Relaxed structures: RuNiAl2

One point defect at a time was put into RuNiAl2: Ru-on-Ni antisite; Ru vacancy; Al-on-Ru antisite. The perfect cell has 32 atoms. Its lattice was held, and the atoms relaxed.

A neutral Ru-on-Ni antisite in RuNiAl2 (P4/mmm), 32-atom cell, relaxed in PBE (VASP):
{"group": "I4/mmm", "cell": {"a": 8.491, "c": 11.453}, "sites": [["Al", "16n", 0, 0.2488, 0.1266], ["Al", "16n", 0, 0.2508, 0.3759], ["Ni", "2b", 0, 0, 0.5], ["Ni", "4c", 0, 0.5, 0], ["Ni", "8h", 0.2484, 0.2484, 0], ["Ru", "2a", 0, 0, 0], ["Ru", "4d", 0, 0.5, 0.25], ["Ru", "4e", 0, 0, 0.257], ["Ru", "8f", 0.25, 0.25, 0.25]]}

A neutral Ru vacancy in RuNiAl2 (P4/mmm), 32-atom cell, relaxed in PBE (VASP):
{"group": "I4/mmm", "cell": {"a": 8.491, "c": 11.453}, "sites": [["Al", "16n", 0, 0.2449, 0.1232], ["Al", "16n", 0, 0.2515, 0.3741], ["Ni", "4d", 0, 0.5, 0.25], ["Ni", "4e", 0, 0, 0.2537], ["Ni", "8f", 0.25, 0.25, 0.25], ["Ru", "2b", 0, 0, 0.5], ["Ru", "4c", 0, 0.5, 0], ["Ru", "8h", 0.2496, 0.2496, 0]]}

A neutral Al-on-Ru antisite in RuNiAl2 (P4/mmm), 32-atom cell, relaxed in PBE (VASP):
{"group": "I4/mmm", "cell": {"a": 8.491, "c": 11.453}, "sites": [["Al", "2a", 0, 0, 0], ["Al", "16n", 0, 0.2491, 0.3759], ["Al", "16n", 0, 0.2593, 0.1315], ["Ni", "4d", 0, 0.5, 0.25], ["Ni", "4e", 0, 0, 0.2479], ["Ni", "8f", 0.25, 0.25, 0.25], ["Ru", "2b", 0, 0, 0.5], ["Ru", "4c", 0, 0.5, 0], ["Ru", "8h", 0.2429, 0.2429, 0]]}
